Relaxed structures: Rh2In5

Films of Rh2In5 were cut with (001), (100) or (110) faces. Each has the bulk's composition, and bare surfaces. The in-plane lattice was held at the bulk's, and all atoms relaxed.

The (001) surface of Rh2In5 (C2/m), 14.3 Å film, relaxed in r2SCAN:
14
Lattice="4.102 0 0 -2.051 4.8117 0 0 0 26.431" pbc="T T F"
In 0 3.218 6.464
In 2.051 1.048 8.159
Rh 2.051 3.872 8.184
In 0 2.942 9.592
In 0 0.238 10.86
Rh 2.051 2.268 11.155
In 0 3.336 12.722
In 2.051 1.313 13.709
Rh 0 2.381 15.276
In 2.051 4.411 15.571
In 2.051 1.706 16.839
Rh 0 0.776 18.247
In 0 3.6 18.272
In 2.051 1.431 19.967

The (001) surface of Rh2In5 (C2/m), 14.3 Å film, relaxed in PBEsol:
14
Lattice="4.0702 0 0 -2.0351 4.7869 0 0 0 26.431" pbc="T T F"
In 0 3.199 6.516
In 2.035 1.092 8.19
Rh 2.035 3.917 8.217
In 0 2.987 9.619
In 0 0.279 10.892
Rh 2.035 2.283 11.158
In 0 3.326 12.737
In 2.035 1.299 13.694
Rh 0 2.342 15.273
In 2.035 4.346 15.539
In 2.035 1.638 16.812
Rh 0 0.708 18.214
In 0 3.532 18.241
In 2.035 1.425 19.915

The (100) surface of Rh2In5 (C2/m), 13.2 Å film, relaxed in r2SCAN:
21
Lattice="4.102 0 0 0 7.8941 0 0 0 24.4195" pbc="T T F"
In 0 0.459 6.46
In 2.051 2.987 6.477
Rh 0 4.716 6.703
In 2.051 6.081 7.551
In 2.051 1.056 8.89
Rh 0 6.995 9.086
In 0 3.948 9.178
In 2.051 6.04 10.825
Rh 2.051 2.936 10.904
In 0 1.008 11.089
In 0 4.019 12.21
In 0 7.029 13.33
Rh 2.051 5.101 13.515
In 2.051 1.998 13.594
In 0 4.09 15.242
Rh 0 1.042 15.334
In 2.051 6.982 15.53
In 2.051 1.956 16.868
Rh 0 3.321 17.716
In 2.051 5.051 17.942
In 0 7.578 17.96

The (100) surface of Rh2In5 (C2/m), 13.2 Å film, relaxed in PBEsol:
21
Lattice="4.0702 0 0 0 7.8205 0 0 0 24.4195" pbc="T T F"
In 0 0.439 6.48
In 2.035 2.941 6.483
Rh 0 4.665 6.706
In 2.035 6.015 7.564
In 2.035 1.043 8.899
Rh 0 6.909 9.099
In 0 3.885 9.176
In 2.035 5.982 10.83
Rh 2.035 2.909 10.908
In 0 0.99 11.095
In 0 3.981 12.21
In 0 6.972 13.324
Rh 2.035 5.053 13.512
In 2.035 1.981 13.589
In 0 4.077 15.244
Rh 0 1.053 15.321
In 2.035 6.92 15.52
In 2.035 1.947 16.856
Rh 0 3.297 17.714
In 2.035 5.021 17.936
In 0 7.523 17.939

The (110) surface of Rh2In5 (C2/m), 11.1 Å film, relaxed in r2SCAN:
21
Lattice="5.2306 0.0187 0 -2.3013 7.3118 0 0 0 22.9748" pbc="T T F"
In 2.396 5.696 6.79
Rh 4.891 1.048 6.982
In -0.789 3.677 7.125
In -0.196 7.082 7.337
In 1.75 2.533 8.046
Rh 0.857 4.991 8.988
In 4.321 0.625 9.436
In 3.513 5.137 10.005
Rh 1.701 0.519 10.192
In 0.803 2.984 10.875
In 0.897 6.049 11.487
In 3.293 1.803 12.1
Rh 2.395 4.268 12.783
In -1.718 6.961 12.97
In -0.225 4.162 13.539
Rh 0.938 7.108 13.987
In 2.346 2.254 14.929
In 1.99 5.017 15.637
In 4.885 1.11 15.85
Rh -0.795 3.739 15.993
In -0.601 6.402 16.185

The (110) surface of Rh2In5 (C2/m), 11.1 Å film, relaxed in PBEsol:
21
Lattice="5.2016 -0.0003 0 -2.315 7.2686 0 0 0 22.9748" pbc="T T F"
In 2.391 5.588 6.825
Rh -0.294 0.972 7.007
In -0.767 3.6 7.159
In -0.187 7.003 7.352
In 1.761 2.486 8.1
Rh 0.839 4.945 9.013
In 4.303 0.57 9.446
In 3.474 5.037 10.038
Rh 1.693 0.488 10.194
In 0.77 2.938 10.899
In 0.871 6.003 11.487
In 3.286 1.8 12.076
Rh 2.363 4.25 12.781
In -1.733 6.969 12.937
In -0.247 4.168 13.529
Rh 0.902 7.062 13.962
In 2.295 2.252 14.875
In 1.928 5.003 15.623
In 4.823 1.138 15.816
Rh -0.852 3.766 15.968
In -0.65 6.419 16.15
